Magnetic moments of Ca3Mn4Ge4 (I-43m)

The starting structure is that of Ca3Ir4Si4 (I-43m), with Ir replaced by Mn, and Si replaced by Ge.

Method
VASP relaxed the atoms and the lattice in PBE, with PBE PAW potentials (Ca_pv, Mn_pv, Ge_d), a 520 eV cutoff, Gaussian smearing of 0.1 eV and 5×5×5 k-points along the computed cell's own vectors. The spins are collinear and spin–orbit coupling is left out, so no moment has an orbital part. An atom's moment is the part within a sphere round it, so the atoms' moments needn't add up to the cell's. In a test, such moments on V to Ni lay typically 0.2 to 0.4 μB from measured ordered moments. In a test, a search of spin orders like the one below ended with antiparallel spins for three in four known antiferromagnets, and with parallel ones for seven in eight ferromagnets.

Computing times, on virtual CPUs of a shared server
Method | k-points | Work | Runs | Total CPU time
PBE (VASP) | 5×5×5 | 1 cell of 11 atoms, relaxed | 7 | 3.4 h
A total includes any relaxation, mostly from another method's geometry, and further runs for band edges, spin states, other properties or references, whose cells and meshes can differ.

The PBE formation energy is against the pure elements, each relaxed by the same method, and has no fitted corrections. In a test on known compounds, such values lay typically 0.05 eV per atom from measured enthalpies, and over 0.18 in one case of ten. It doesn't show whether the crystal is stable against other compounds.

Structure
The crystal is cubic, I-43m (No. 217), with a = 7.485 Å. These and the sites are of the conventional cell, and the computed one has 11 atoms.

Element | Site | Position | Spin moment in PBE (μB)
Ca | 6b | 0, 0, 1/2 | 0.01
Mn | 8c | 0.1142, 0.1142, 0.1142 | 1.58
Ge | 8c | 0.3017, 0.3017, 0.3017 | −0.09

Results
Net spin moment of the 11-atom cell: PBE gives 6.16 μB
Formation energy: PBE gives −0.329 eV/atom
Volume: PBE gives 19.06 Å³ per atom

In PBE the state given has parallel spins, and no gap or one of under 0.1 eV. Its spins started with sizes of 4 μB on Mn. The crystal was first relaxed from a start with parallel spins, and two other patterns of signs were then tried at that geometry. The first state is the one given. The nearest other had antiparallel spins that cancel, and lay 12 meV per atom of Mn above it. An order that wasn't tried may lie lower. The relaxation kept the symmetry of the atoms and their starting spins. Any distortions of under 0.02 Å were then averaged out.